Relaxed structures: LaNbO4

In LaNbO4, one Nb atom in 8 was replaced by Ge, Ru or Re. All runs used one cell of 48 atoms, in which the atoms and the lattice relaxed.

LaNbO4 (I41/a), relaxed in r2SCAN+rVV10:
{"group": "I4_1/a", "origin": 2, "cell": {"a": 5.39, "c": 11.552}, "sites": [["La", "4b", 0, 0.25, 0.625], ["Nb", "4a", 0, 0.25, 0.125], ["O", "16f", 0.1632, 0.4924, 0.2117]]}

Ge substituting for Nb in LaNbO4 (I41/a), 1 in 8, spin-polarized, relaxed in r2SCAN:
{"group": "I-4", "cell": {"a": 7.621, "c": 23.295}, "sites": [["Ge", "2b", 0, 0, 0.5], ["La", "4e", 0, 0, 0.2495], ["La", "4f", 0, 0.5, 0.0005], ["La", "8g", 0.246, 0.2471, 0.6242], ["Nb", "2a", 0, 0, 0], ["Nb", "2c", 0, 0.5, 0.25], ["Nb", "2d", 0, 0.5, 0.75], ["Nb", "8g", 0.248, 0.7506, 0.1252], ["O", "8g", 0.0381, 0.1932, 0.5409], ["O", "8g", 0.0412, 0.7018, 0.7933], ["O", "8g", 0.0419, 0.7026, 0.2928], ["O", "8g", 0.0424, 0.2017, 0.0431], ["O", "8g", 0.0454, 0.7928, 0.1679], ["O", "8g", 0.0477, 0.3006, 0.4159], ["O", "8g", 0.0478, 0.2925, 0.9184], ["O", "8g", 0.0493, 0.7918, 0.668]]}

Ge substituting for Nb in LaNbO4 (I41/a), 1 in 8, spin-polarized, relaxed in PBEsol:
{"group": "I-4", "cell": {"a": 7.573, "c": 23.009}, "sites": [["Ge", "2b", 0, 0, 0.5], ["La", "4e", 0, 0, 0.2493], ["La", "4f", 0, 0.5, 0.5], ["La", "8g", 0.2461, 0.2467, 0.624], ["Nb", "2a", 0, 0, 0], ["Nb", "2c", 0, 0.5, 0.25], ["Nb", "2d", 0, 0.5, 0.75], ["Nb", "8g", 0.2488, 0.7507, 0.1246], ["O", "8g", 0.0326, 0.1956, 0.5424], ["O", "8g", 0.0395, 0.2034, 0.0437], ["O", "8g", 0.0404, 0.7033, 0.7938], ["O", "8g", 0.041, 0.7042, 0.2932], ["O", "8g", 0.0444, 0.2895, 0.919], ["O", "8g", 0.0453, 0.7906, 0.1682], ["O", "8g", 0.0455, 0.2994, 0.4167], ["O", "8g", 0.0483, 0.7897, 0.6686]]}

Ge substituting for Nb in LaNbO4 (I41/a), 1 in 8, spin-polarized, relaxed in r2SCAN+rVV10:
{"group": "I-4", "cell": {"a": 7.597, "c": 23.151}, "sites": [["Ge", "2b", 0, 0, 0.5], ["La", "4e", 0, 0, 0.2495], ["La", "4f", 0, 0.5, 0.0004], ["La", "8g", 0.2459, 0.247, 0.6241], ["Nb", "2a", 0, 0, 0], ["Nb", "2c", 0, 0.5, 0.25], ["Nb", "2d", 0, 0.5, 0.75], ["Nb", "8g", 0.2481, 0.7506, 0.1252], ["O", "8g", 0.0356, 0.1937, 0.5415], ["O", "8g", 0.0397, 0.7024, 0.7937], ["O", "8g", 0.0403, 0.7033, 0.2932], ["O", "8g", 0.0408, 0.2024, 0.0434], ["O", "8g", 0.0447, 0.7912, 0.1682], ["O", "8g", 0.0468, 0.2906, 0.9187], ["O", "8g", 0.0471, 0.2995, 0.4162], ["O", "8g", 0.0487, 0.7901, 0.6685]]}

Ru substituting for Nb in LaNbO4 (I41/a), 1 in 8, spin-polarized, relaxed in r2SCAN:
{"group": "I-4", "cell": {"a": 7.636, "c": 23.309}, "sites": [["La", "4e", 0, 0, 0.25], ["La", "4f", 0, 0.5, 0.0015], ["La", "8g", 0.2491, 0.2492, 0.625], ["Nb", "2a", 0, 0, 0], ["Nb", "2c", 0, 0.5, 0.25], ["Nb", "2d", 0, 0.5, 0.75], ["Nb", "8g", 0.2489, 0.2491, 0.8745], ["O", "8g", 0.0404, 0.702, 0.7931], ["O", "8g", 0.0416, 0.7023, 0.2928], ["O", "8g", 0.0418, 0.2014, 0.0432], ["O", "8g", 0.0434, 0.201, 0.5405], ["O", "8g", 0.0461, 0.7928, 0.1681], ["O", "8g", 0.0475, 0.7914, 0.6679], ["O", "8g", 0.0483, 0.2947, 0.4163], ["O", "8g", 0.0486, 0.2938, 0.9181], ["Ru", "2b", 0, 0, 0.5]]}

Ru substituting for Nb in LaNbO4 (I41/a), 1 in 8, spin-polarized, relaxed in PBEsol:
{"group": "I-4", "cell": {"a": 7.586, "c": 23.057}, "sites": [["La", "4e", 0, 0, 0.25], ["La", "4f", 0, 0.5, 0.0016], ["La", "8g", 0.2489, 0.2492, 0.625], ["Nb", "2a", 0, 0, 0], ["Nb", "2c", 0, 0.5, 0.25], ["Nb", "2d", 0, 0.5, 0.75], ["Nb", "8g", 0.2487, 0.2489, 0.8742], ["O", "8g", 0.038, 0.7035, 0.7937], ["O", "8g", 0.0394, 0.7038, 0.2934], ["O", "8g", 0.0406, 0.2028, 0.0437], ["O", "8g", 0.0423, 0.2024, 0.5409], ["O", "8g", 0.0439, 0.7911, 0.1688], ["O", "8g", 0.0458, 0.7897, 0.6685], ["O", "8g", 0.0473, 0.2933, 0.4166], ["O", "8g", 0.0475, 0.2923, 0.9186], ["Ru", "2b", 0, 0, 0.5]]}

Ru substituting for Nb in LaNbO4 (I41/a), 1 in 8, spin-polarized, relaxed in r2SCAN+rVV10:
{"group": "I-4", "cell": {"a": 7.613, "c": 23.159}, "sites": [["La", "4e", 0, 0, 0.25], ["La", "4f", 0, 0.5, 0.0015], ["La", "8g", 0.2489, 0.2492, 0.6249], ["Nb", "2a", 0, 0, 0], ["Nb", "2c", 0, 0.5, 0.25], ["Nb", "2d", 0, 0.5, 0.75], ["Nb", "8g", 0.2488, 0.249, 0.8744], ["O", "8g", 0.0385, 0.7027, 0.7935], ["O", "8g", 0.0397, 0.703, 0.2932], ["O", "8g", 0.0402, 0.202, 0.0436], ["O", "8g", 0.0421, 0.2017, 0.5408], ["O", "8g", 0.0452, 0.7911, 0.1685], ["O", "8g", 0.0468, 0.7898, 0.6683], ["O", "8g", 0.0479, 0.2929, 0.4166], ["O", "8g", 0.048, 0.2923, 0.9185], ["Ru", "2b", 0, 0, 0.5]]}

Re substituting for Nb in LaNbO4 (I41/a), 1 in 8, spin-polarized, relaxed in r2SCAN:
{"group": "I-4", "cell": {"a": 7.644, "c": 23.259}, "sites": [["La", "4e", 0, 0, 0.25], ["La", "4f", 0, 0.5, 0.0005], ["La", "8g", 0.2495, 0.7502, 0.375], ["Nb", "2a", 0, 0, 0], ["Nb", "2c", 0, 0.5, 0.25], ["Nb", "2d", 0, 0.5, 0.75], ["Nb", "8g", 0.2492, 0.25, 0.875], ["O", "8g", 0.0406, 0.2019, 0.0431], ["O", "8g", 0.041, 0.7021, 0.793], ["O", "8g", 0.0415, 0.7022, 0.2929], ["O", "8g", 0.0417, 0.2017, 0.542], ["O", "8g", 0.0473, 0.2924, 0.918], ["O", "8g", 0.0476, 0.7916, 0.1679], ["O", "8g", 0.0479, 0.7912, 0.6678], ["O", "8g", 0.0481, 0.2916, 0.4176], ["Re", "2b", 0, 0, 0.5]]}

Re substituting for Nb in LaNbO4 (I41/a), 1 in 8, spin-polarized, relaxed in PBEsol:
{"group": "I-4", "cell": {"a": 7.593, "c": 23.001}, "sites": [["La", "4e", 0, 0, 0.25], ["La", "4f", 0, 0.5, 0.0006], ["La", "8g", 0.2495, 0.7503, 0.375], ["Nb", "2a", 0, 0, 0], ["Nb", "2c", 0, 0.5, 0.25], ["Nb", "2d", 0, 0.5, 0.75], ["Nb", "8g", 0.249, 0.2499, 0.8748], ["O", "8g", 0.0388, 0.7036, 0.7936], ["O", "8g", 0.039, 0.2033, 0.0437], ["O", "8g", 0.0394, 0.7037, 0.2935], ["O", "8g", 0.0407, 0.2032, 0.5424], ["O", "8g", 0.0456, 0.7898, 0.1686], ["O", "8g", 0.0459, 0.2909, 0.9185], ["O", "8g", 0.0461, 0.7894, 0.6685], ["O", "8g", 0.047, 0.2894, 0.4181], ["Re", "2b", 0, 0, 0.5]]}

Re substituting for Nb in LaNbO4 (I41/a), 1 in 8, spin-polarized, relaxed in r2SCAN+rVV10:
{"group": "I-4", "cell": {"a": 7.619, "c": 23.109}, "sites": [["La", "4e", 0, 0, 0.25], ["La", "4f", 0, 0.5, 0.0005], ["La", "8g", 0.2495, 0.7503, 0.375], ["Nb", "2a", 0, 0, 0], ["Nb", "2c", 0, 0.5, 0.25], ["Nb", "2d", 0, 0.5, 0.75], ["Nb", "8g", 0.2492, 0.2499, 0.875], ["O", "8g", 0.0389, 0.2026, 0.0435], ["O", "8g", 0.0392, 0.7028, 0.7934], ["O", "8g", 0.0397, 0.7029, 0.2933], ["O", "8g", 0.0401, 0.2024, 0.5424], ["O", "8g", 0.0466, 0.2908, 0.9184], ["O", "8g", 0.0468, 0.7898, 0.1683], ["O", "8g", 0.0471, 0.7895, 0.6683], ["O", "8g", 0.0474, 0.2897, 0.418], ["Re", "2b", 0, 0, 0.5]]}
